Crystal record: Ca2Al2SiGeO8F2 (C2)

This crystal was built from CaAlSiO4F (C2/c) by replacing 50% of the Si by Ge in an ordered pattern.

Method
We optimised the atoms and lattice with plane-wave HSE06 in our DFT code, keeping the symmetry. For comparison we relaxed it with r2SCAN (our DFT code) and the machine-learned potential SevenNet-l3i5.

Computing times, on virtual CPUs of a shared AMD EPYC server
Method | k-points | One run
HSE06 (our DFT code) | 4×4×3 | 78 s on 2 CPUs
r2SCAN (our DFT code) | 5×5×4 | 2.2 min on 1 CPU
mBJ (VASP) | 5×5×4 | not given
PBE0 (our DFT code) | 3×3×3 | 91 s on 1 CPU
SevenNet-l3i5 | n/a | under 1 s on 1 CPU
One run is the wall time to compute the 16-atom cell from scratch, at fixed geometry with those k-points, plus any analysis of its bands, orbitals and charges, which differs between methods. Semilocal runs correct the energies, forces and stresses of HSE06 (our DFT code) and PBE0 (our DFT code) for a coarse k-mesh, and a single run's time leaves them out.

Structure
The crystal is monoclinic (C2). Its primitive cell in POSCAR format:
Ca2Al2SiGeO8F2
1.0
3.2656 -4.2954 -0.0217
3.2656 4.2954 -0.0217
-2.9716 0 6.375
O F Al Ge Si Ca
8 2 2 1 1 2
Direct
0.8883 0.3006 0.1118
0.0987 0.6962 0.8991
0.6994 0.1117 0.3882
0.3038 0.9013 0.6009
0.7622 0.6313 0.4034
0.2412 0.3568 0.5839
0.3687 0.2378 0.0966
0.6432 0.7588 0.9161
0.9347 0.0653 0.75
0.0667 0.9333 0.25
0.9967 0.9996 0.4955
0.0004 0.0033 0.0045
0.3115 0.6885 0.75
0.6851 0.3149 0.25
0.6656 0.3344 0.75
0.334 0.666 0.25

Properties
Band gap (eV): HSE06 gives 6.61, r2SCAN gives 5.49
Formation energy (eV/atom): HSE06 gives −3.047, r2SCAN gives −3.201, SevenNet-l3i5 gives −2.935
Volume per atom (Å³): HSE06 gives 11.14, r2SCAN gives 11.08, SevenNet-l3i5 gives 11.49
Bulk modulus (GPa): HSE06 gives 129, r2SCAN gives 132, SevenNet-l3i5 gives 114
Harmonic-mean electron mass (m_e): HSE06 gives 0.460, r2SCAN gives 0.477

In HSE06 the gap is direct.

Stability
At 0 K, PBEsol in our DFT code finds no imaginary vibration at the zone centre. Its HSE06 energy of mixing from CaAlSiO4F and CaAlGeO4F in the C2/c structure is +4 meV/atom.